Relaxed structures: GeSi7C8

A uniaxial stress strained GeSi7C8 along [0001]. Positive strain is tensile. The atoms and the rest of the lattice relaxed, so that the only stress is the imposed one.

GeSi7C8 (P3m1), relaxed in rVV10 (our DFT code):
{"group": "P3m1", "cell": {"a": 3.125, "c": 20.477}, "sites": [["C", "1a", 0, 0, 0.2548], ["C", "1a", 0, 0, 0.5018], ["C", "1a", 0, 0, 0.7497], ["C", "1a", 0, 0, 0.9977], ["C", "1b", "1/3", "2/3", 0.1207], ["C", "1b", "1/3", "2/3", 0.6254], ["C", "1c", "2/3", "1/3", 0.3774], ["C", "1c", "2/3", "1/3", 0.8733], ["Ge", "1b", "1/3", "2/3", 0.2195], ["Si", "1a", 0, 0, 0.0908], ["Si", "1a", 0, 0, 0.3469], ["Si", "1a", 0, 0, 0.5948], ["Si", "1a", 0, 0, 0.8428], ["Si", "1b", "1/3", "2/3", 0.7188], ["Si", "1c", "2/3", "1/3", 0.4708], ["Si", "1c", "2/3", "1/3", 0.9668]]}

GeSi7C8 (P3m1), relaxed in r2SCAN+rVV10 (VASP):
{"group": "P3m1", "cell": {"a": 3.093, "c": 20.26}, "sites": [["C", "1a", 0, 0, 0.2544], ["C", "1a", 0, 0, 0.5016], ["C", "1a", 0, 0, 0.7497], ["C", "1a", 0, 0, 0.9979], ["C", "1b", "1/3", "2/3", 0.1212], ["C", "1b", "1/3", "2/3", 0.6253], ["C", "1c", "2/3", "1/3", 0.3771], ["C", "1c", "2/3", "1/3", 0.8735], ["Ge", "1b", "1/3", "2/3", 0.2194], ["Si", "1a", 0, 0, 0.0911], ["Si", "1a", 0, 0, 0.3467], ["Si", "1a", 0, 0, 0.5947], ["Si", "1a", 0, 0, 0.8429], ["Si", "1b", "1/3", "2/3", 0.7188], ["Si", "1c", "2/3", "1/3", 0.4706], ["Si", "1c", "2/3", "1/3", 0.967]]}

GeSi7C8 (P3m1), -1% uniaxial strain along [0001], relaxed in r2SCAN (our DFT code):
{"group": "P3m1", "cell": {"a": 3.099, "c": 20.077}, "sites": [["C", "1a", 0, 0, 0.2542], ["C", "1a", 0, 0, 0.5014], ["C", "1a", 0, 0, 0.7496], ["C", "1a", 0, 0, 0.9978], ["C", "1b", "1/3", "2/3", 0.1211], ["C", "1b", "1/3", "2/3", 0.6252], ["C", "1c", "2/3", "1/3", 0.377], ["C", "1c", "2/3", "1/3", 0.8734], ["Ge", "1b", "1/3", "2/3", 0.2195], ["Si", "1a", 0, 0, 0.0913], ["Si", "1a", 0, 0, 0.3468], ["Si", "1a", 0, 0, 0.5949], ["Si", "1a", 0, 0, 0.8431], ["Si", "1b", "1/3", "2/3", 0.7189], ["Si", "1c", "2/3", "1/3", 0.4707], ["Si", "1c", "2/3", "1/3", 0.9671]]}

GeSi7C8 (P3m1), -1% uniaxial strain along [0001], relaxed in PBEsol (VASP):
{"group": "P3m1", "cell": {"a": 3.101, "c": 20.082}, "sites": [["C", "1a", 0, 0, 0.2541], ["C", "1a", 0, 0, 0.5014], ["C", "1a", 0, 0, 0.7496], ["C", "1a", 0, 0, 0.9978], ["C", "1b", "1/3", "2/3", 0.1212], ["C", "1b", "1/3", "2/3", 0.6251], ["C", "1c", "2/3", "1/3", 0.3769], ["C", "1c", "2/3", "1/3", 0.8733], ["Ge", "1b", "1/3", "2/3", 0.2195], ["Si", "1a", 0, 0, 0.0914], ["Si", "1a", 0, 0, 0.3468], ["Si", "1a", 0, 0, 0.5949], ["Si", "1a", 0, 0, 0.8431], ["Si", "1b", "1/3", "2/3", 0.7189], ["Si", "1c", "2/3", "1/3", 0.4707], ["Si", "1c", "2/3", "1/3", 0.9672]]}

GeSi7C8 (P3m1), -1% uniaxial strain along [0001], relaxed in rVV10 (our DFT code):
{"group": "P3m1", "cell": {"a": 3.127, "c": 20.272}, "sites": [["C", "1a", 0, 0, 0.2547], ["C", "1a", 0, 0, 0.5016], ["C", "1a", 0, 0, 0.7496], ["C", "1a", 0, 0, 0.9976], ["C", "1b", "1/3", "2/3", 0.1206], ["C", "1b", "1/3", "2/3", 0.6252], ["C", "1c", "2/3", "1/3", 0.3772], ["C", "1c", "2/3", "1/3", 0.8732], ["Ge", "1b", "1/3", "2/3", 0.2196], ["Si", "1a", 0, 0, 0.091], ["Si", "1a", 0, 0, 0.3471], ["Si", "1a", 0, 0, 0.5949], ["Si", "1a", 0, 0, 0.8429], ["Si", "1b", "1/3", "2/3", 0.7189], ["Si", "1c", "2/3", "1/3", 0.4709], ["Si", "1c", "2/3", "1/3", 0.9669]]}

GeSi7C8 (P3m1), -1% uniaxial strain along [0001], relaxed in r2SCAN+rVV10 (VASP):
{"group": "P3m1", "cell": {"a": 3.095, "c": 20.057}, "sites": [["C", "1a", 0, 0, 0.2543], ["C", "1a", 0, 0, 0.5014], ["C", "1a", 0, 0, 0.7496], ["C", "1a", 0, 0, 0.9978], ["C", "1b", "1/3", "2/3", 0.1211], ["C", "1b", "1/3", "2/3", 0.6251], ["C", "1c", "2/3", "1/3", 0.377], ["C", "1c", "2/3", "1/3", 0.8733], ["Ge", "1b", "1/3", "2/3", 0.2196], ["Si", "1a", 0, 0, 0.0913], ["Si", "1a", 0, 0, 0.3469], ["Si", "1a", 0, 0, 0.5949], ["Si", "1a", 0, 0, 0.843], ["Si", "1b", "1/3", "2/3", 0.7189], ["Si", "1c", "2/3", "1/3", 0.4707], ["Si", "1c", "2/3", "1/3", 0.9671]]}

GeSi7C8 (P3m1), +1% uniaxial strain along [0001], relaxed in r2SCAN (our DFT code):
{"group": "P3m1", "cell": {"a": 3.094, "c": 20.483}, "sites": [["C", "1a", 0, 0, 0.2545], ["C", "1a", 0, 0, 0.5017], ["C", "1a", 0, 0, 0.7499], ["C", "1a", 0, 0, 0.998], ["C", "1b", "1/3", "2/3", 0.1213], ["C", "1b", "1/3", "2/3", 0.6255], ["C", "1c", "2/3", "1/3", 0.3773], ["C", "1c", "2/3", "1/3", 0.8736], ["Ge", "1b", "1/3", "2/3", 0.2193], ["Si", "1a", 0, 0, 0.091], ["Si", "1a", 0, 0, 0.3466], ["Si", "1a", 0, 0, 0.5946], ["Si", "1a", 0, 0, 0.8428], ["Si", "1b", "1/3", "2/3", 0.7187], ["Si", "1c", "2/3", "1/3", 0.4705], ["Si", "1c", "2/3", "1/3", 0.9668]]}

GeSi7C8 (P3m1), +1% uniaxial strain along [0001], relaxed in PBEsol (VASP):
{"group": "P3m1", "cell": {"a": 3.095, "c": 20.488}, "sites": [["C", "1a", 0, 0, 0.2544], ["C", "1a", 0, 0, 0.5017], ["C", "1a", 0, 0, 0.7499], ["C", "1a", 0, 0, 0.998], ["C", "1b", "1/3", "2/3", 0.1214], ["C", "1b", "1/3", "2/3", 0.6255], ["C", "1c", "2/3", "1/3", 0.3773], ["C", "1c", "2/3", "1/3", 0.8736], ["Ge", "1b", "1/3", "2/3", 0.2192], ["Si", "1a", 0, 0, 0.091], ["Si", "1a", 0, 0, 0.3465], ["Si", "1a", 0, 0, 0.5946], ["Si", "1a", 0, 0, 0.8428], ["Si", "1b", "1/3", "2/3", 0.7187], ["Si", "1c", "2/3", "1/3", 0.4705], ["Si", "1c", "2/3", "1/3", 0.9669]]}

GeSi7C8 (P3m1), +1% uniaxial strain along [0001], relaxed in rVV10 (our DFT code):
{"group": "P3m1", "cell": {"a": 3.123, "c": 20.682}, "sites": [["C", "1a", 0, 0, 0.255], ["C", "1a", 0, 0, 0.5019], ["C", "1a", 0, 0, 0.7498], ["C", "1a", 0, 0, 0.9977], ["C", "1b", "1/3", "2/3", 0.1207], ["C", "1b", "1/3", "2/3", 0.6255], ["C", "1c", "2/3", "1/3", 0.3775], ["C", "1c", "2/3", "1/3", 0.8734], ["Ge", "1b", "1/3", "2/3", 0.2194], ["Si", "1a", 0, 0, 0.0907], ["Si", "1a", 0, 0, 0.3469], ["Si", "1a", 0, 0, 0.5947], ["Si", "1a", 0, 0, 0.8426], ["Si", "1b", "1/3", "2/3", 0.7187], ["Si", "1c", "2/3", "1/3", 0.4708], ["Si", "1c", "2/3", "1/3", 0.9666]]}

GeSi7C8 (P3m1), +1% uniaxial strain along [0001], relaxed in r2SCAN+rVV10 (VASP):
{"group": "P3m1", "cell": {"a": 3.09, "c": 20.462}, "sites": [["C", "1a", 0, 0, 0.2546], ["C", "1a", 0, 0, 0.5017], ["C", "1a", 0, 0, 0.7498], ["C", "1a", 0, 0, 0.998], ["C", "1b", "1/3", "2/3", 0.1212], ["C", "1b", "1/3", "2/3", 0.6254], ["C", "1c", "2/3", "1/3", 0.3773], ["C", "1c", "2/3", "1/3", 0.8736], ["Ge", "1b", "1/3", "2/3", 0.2193], ["Si", "1a", 0, 0, 0.091], ["Si", "1a", 0, 0, 0.3466], ["Si", "1a", 0, 0, 0.5946], ["Si", "1a", 0, 0, 0.8427], ["Si", "1b", "1/3", "2/3", 0.7187], ["Si", "1c", "2/3", "1/3", 0.4705], ["Si", "1c", "2/3", "1/3", 0.9668]]}

GeSi7C8 (P3m1), +2% uniaxial strain along [0001], relaxed in r2SCAN (our DFT code):
{"group": "P3m1", "cell": {"a": 3.092, "c": 20.686}, "sites": [["C", "1a", 0, 0, 0.2546], ["C", "1a", 0, 0, 0.5018], ["C", "1a", 0, 0, 0.7499], ["C", "1a", 0, 0, 0.9981], ["C", "1b", "1/3", "2/3", 0.1213], ["C", "1b", "1/3", "2/3", 0.6256], ["C", "1c", "2/3", "1/3", 0.3774], ["C", "1c", "2/3", "1/3", 0.8737], ["Ge", "1b", "1/3", "2/3", 0.2192], ["Si", "1a", 0, 0, 0.0909], ["Si", "1a", 0, 0, 0.3465], ["Si", "1a", 0, 0, 0.5945], ["Si", "1a", 0, 0, 0.8427], ["Si", "1b", "1/3", "2/3", 0.7186], ["Si", "1c", "2/3", "1/3", 0.4705], ["Si", "1c", "2/3", "1/3", 0.9667]]}

GeSi7C8 (P3m1), +2% uniaxial strain along [0001], relaxed in PBEsol (VASP):
{"group": "P3m1", "cell": {"a": 3.092, "c": 20.691}, "sites": [["C", "1a", 0, 0, 0.2545], ["C", "1a", 0, 0, 0.5018], ["C", "1a", 0, 0, 0.75], ["C", "1a", 0, 0, 0.9981], ["C", "1b", "1/3", "2/3", 0.1215], ["C", "1b", "1/3", "2/3", 0.6256], ["C", "1c", "2/3", "1/3", 0.3774], ["C", "1c", "2/3", "1/3", 0.8737], ["Ge", "1b", "1/3", "2/3", 0.2192], ["Si", "1a", 0, 0, 0.0909], ["Si", "1a", 0, 0, 0.3464], ["Si", "1a", 0, 0, 0.5945], ["Si", "1a", 0, 0, 0.8427], ["Si", "1b", "1/3", "2/3", 0.7186], ["Si", "1c", "2/3", "1/3", 0.4704], ["Si", "1c", "2/3", "1/3", 0.9668]]}

GeSi7C8 (P3m1), +2% uniaxial strain along [0001], relaxed in rVV10 (our DFT code):
{"group": "P3m1", "cell": {"a": 3.121, "c": 20.887}, "sites": [["C", "1a", 0, 0, 0.2552], ["C", "1a", 0, 0, 0.502], ["C", "1a", 0, 0, 0.7499], ["C", "1a", 0, 0, 0.9978], ["C", "1b", "1/3", "2/3", 0.1207], ["C", "1b", "1/3", "2/3", 0.6256], ["C", "1c", "2/3", "1/3", 0.3777], ["C", "1c", "2/3", "1/3", 0.8735], ["Ge", "1b", "1/3", "2/3", 0.2194], ["Si", "1a", 0, 0, 0.0905], ["Si", "1a", 0, 0, 0.3468], ["Si", "1a", 0, 0, 0.5946], ["Si", "1a", 0, 0, 0.8425], ["Si", "1b", "1/3", "2/3", 0.7186], ["Si", "1c", "2/3", "1/3", 0.4707], ["Si", "1c", "2/3", "1/3", 0.9665]]}

GeSi7C8 (P3m1), +2% uniaxial strain along [0001], relaxed in r2SCAN+rVV10 (VASP):
{"group": "P3m1", "cell": {"a": 3.088, "c": 20.664}, "sites": [["C", "1a", 0, 0, 0.2547], ["C", "1a", 0, 0, 0.5018], ["C", "1a", 0, 0, 0.7499], ["C", "1a", 0, 0, 0.9981], ["C", "1b", "1/3", "2/3", 0.1213], ["C", "1b", "1/3", "2/3", 0.6255], ["C", "1c", "2/3", "1/3", 0.3774], ["C", "1c", "2/3", "1/3", 0.8737], ["Ge", "1b", "1/3", "2/3", 0.2193], ["Si", "1a", 0, 0, 0.0909], ["Si", "1a", 0, 0, 0.3465], ["Si", "1a", 0, 0, 0.5945], ["Si", "1a", 0, 0, 0.8426], ["Si", "1b", "1/3", "2/3", 0.7186], ["Si", "1c", "2/3", "1/3", 0.4705], ["Si", "1c", "2/3", "1/3", 0.9667]]}

GeSi7C8 (P3m1), +2% uniaxial strain along [0001], other dimensions held, relaxed in r2SCAN (our DFT code):
{"group": "P3m1", "cell": {"a": 3.096, "c": 20.686}, "sites": [["C", "1a", 0, 0, 0.2546], ["C", "1a", 0, 0, 0.5018], ["C", "1a", 0, 0, 0.7499], ["C", "1a", 0, 0, 0.9981], ["C", "1b", "1/3", "2/3", 0.1213], ["C", "1b", "1/3", "2/3", 0.6255], ["C", "1c", "2/3", "1/3", 0.3774], ["C", "1c", "2/3", "1/3", 0.8737], ["Ge", "1b", "1/3", "2/3", 0.2193], ["Si", "1a", 0, 0, 0.0909], ["Si", "1a", 0, 0, 0.3465], ["Si", "1a", 0, 0, 0.5945], ["Si", "1a", 0, 0, 0.8427], ["Si", "1b", "1/3", "2/3", 0.7186], ["Si", "1c", "2/3", "1/3", 0.4705], ["Si", "1c", "2/3", "1/3", 0.9668]]}

GeSi7C8 (P3m1), +2% uniaxial strain along [0001], other dimensions held, relaxed in PBEsol (VASP):
{"group": "P3m1", "cell": {"a": 3.098, "c": 20.691}, "sites": [["C", "1a", 0, 0, 0.2545], ["C", "1a", 0, 0, 0.5018], ["C", "1a", 0, 0, 0.7499], ["C", "1a", 0, 0, 0.9981], ["C", "1b", "1/3", "2/3", 0.1214], ["C", "1b", "1/3", "2/3", 0.6256], ["C", "1c", "2/3", "1/3", 0.3774], ["C", "1c", "2/3", "1/3", 0.8737], ["Ge", "1b", "1/3", "2/3", 0.2192], ["Si", "1a", 0, 0, 0.0909], ["Si", "1a", 0, 0, 0.3464], ["Si", "1a", 0, 0, 0.5945], ["Si", "1a", 0, 0, 0.8427], ["Si", "1b", "1/3", "2/3", 0.7186], ["Si", "1c", "2/3", "1/3", 0.4704], ["Si", "1c", "2/3", "1/3", 0.9668]]}

GeSi7C8 (P3m1), +2% uniaxial strain along [0001], other dimensions held, relaxed in rVV10 (our DFT code):
{"group": "P3m1", "cell": {"a": 3.125, "c": 20.887}, "sites": [["C", "1a", 0, 0, 0.2551], ["C", "1a", 0, 0, 0.502], ["C", "1a", 0, 0, 0.7499], ["C", "1a", 0, 0, 0.9978], ["C", "1b", "1/3", "2/3", 0.1207], ["C", "1b", "1/3", "2/3", 0.6256], ["C", "1c", "2/3", "1/3", 0.3776], ["C", "1c", "2/3", "1/3", 0.8735], ["Ge", "1b", "1/3", "2/3", 0.2194], ["Si", "1a", 0, 0, 0.0905], ["Si", "1a", 0, 0, 0.3468], ["Si", "1a", 0, 0, 0.5946], ["Si", "1a", 0, 0, 0.8425], ["Si", "1b", "1/3", "2/3", 0.7186], ["Si", "1c", "2/3", "1/3", 0.4707], ["Si", "1c", "2/3", "1/3", 0.9666]]}

GeSi7C8 (P3m1), +2% uniaxial strain along [0001], other dimensions held, relaxed in r2SCAN+rVV10 (VASP):
{"group": "P3m1", "cell": {"a": 3.093, "c": 20.664}, "sites": [["C", "1a", 0, 0, 0.2547], ["C", "1a", 0, 0, 0.5018], ["C", "1a", 0, 0, 0.7499], ["C", "1a", 0, 0, 0.9981], ["C", "1b", "1/3", "2/3", 0.1213], ["C", "1b", "1/3", "2/3", 0.6255], ["C", "1c", "2/3", "1/3", 0.3774], ["C", "1c", "2/3", "1/3", 0.8736], ["Ge", "1b", "1/3", "2/3", 0.2193], ["Si", "1a", 0, 0, 0.0909], ["Si", "1a", 0, 0, 0.3465], ["Si", "1a", 0, 0, 0.5945], ["Si", "1a", 0, 0, 0.8426], ["Si", "1b", "1/3", "2/3", 0.7186], ["Si", "1c", "2/3", "1/3", 0.4705], ["Si", "1c", "2/3", "1/3", 0.9667]]}
